Computed properties of PdAgZnCd (F-43m)

This crystal was derived from PdAgZnIn (F-43m) by replacing In by Cd.

Structure relaxed by r2SCAN in a DFT program. Relaxed separately: the hybrid HSE06, PBEsol and the machine-learned potential PET-OMat-S.

Computing times, on virtual CPUs of a shared Intel Xeon server
Method | k-points | One run
r2SCAN | 11×11×11 | 64 s on 1 CPU
PBEsol | 11×11×11 | 85 s on 1 CPU
r2SCAN+SOC | 11×11×11 | 2.5 min on 1 CPU
HSE06 | 9×9×9 | 67 s on 6 CPUs
PET-OMat-S | n/a | under 1 s on 1 CPU
One run is the wall time to compute the 4-atom cell from scratch, at fixed geometry with those k-points, plus any analysis of its bands, orbitals and charges, which differs between methods.

A machine-learned potential finds that this structure, once disturbed, distorts and gains at least 9 meV per atom. The Fermi velocity is from interpolated bands, which at times puts it 10 to 20% too low. HSE06 tends to make a metal's bands too wide and its moments too large, so a GGA is often nearer to measurement. The density of states is a broadened average over interpolated bands, and can be 20% or more from the value at the Fermi level itself.

Property | Method and value
Formation energy (eV/atom) | r2SCAN gives −0.243, HSE06 gives −0.323, PBEsol gives −0.239, PET-OMat-S gives −0.227
Volume per atom (Å³) | r2SCAN gives 16.29, HSE06 gives 16.63, PBEsol gives 15.90, PET-OMat-S gives 16.96
Bulk modulus (GPa) | r2SCAN gives 118, HSE06 gives 105, PBEsol gives 127
Density of states at E_F (states/eV per atom) | r2SCAN gives 0.30, HSE06 gives 0.27, PBEsol gives 0.31
Shear modulus (GPa) | r2SCAN gives 17, HSE06 gives 18, PBEsol gives 18
Highest phonon at Γ (cm⁻¹) | HSE06 gives 158, PBEsol gives 170, PET-OMat-S gives 153
Mean Fermi velocity (10⁵ m/s) | r2SCAN gives 12.5, HSE06 gives 13.8, PBEsol gives 11.9

It has no band gap in r2SCAN. It has none in HSE06 either.

At 0 K, PBEsol finds no imaginary vibration at the zone centre, though PET-OMat-S finds almost no stiffness against one strain.

The crystal is cubic (F-43m). Its primitive cell in extended XYZ format, in Å:
4
Lattice="0 3.1936 3.1936 3.1936 0 3.1936 3.1936 3.1936 0" pbc="T T T"
Zn 4.79 4.79 4.79
Pd 0 0 0
Ag 3.194 3.194 3.194
Cd 1.597 1.597 1.597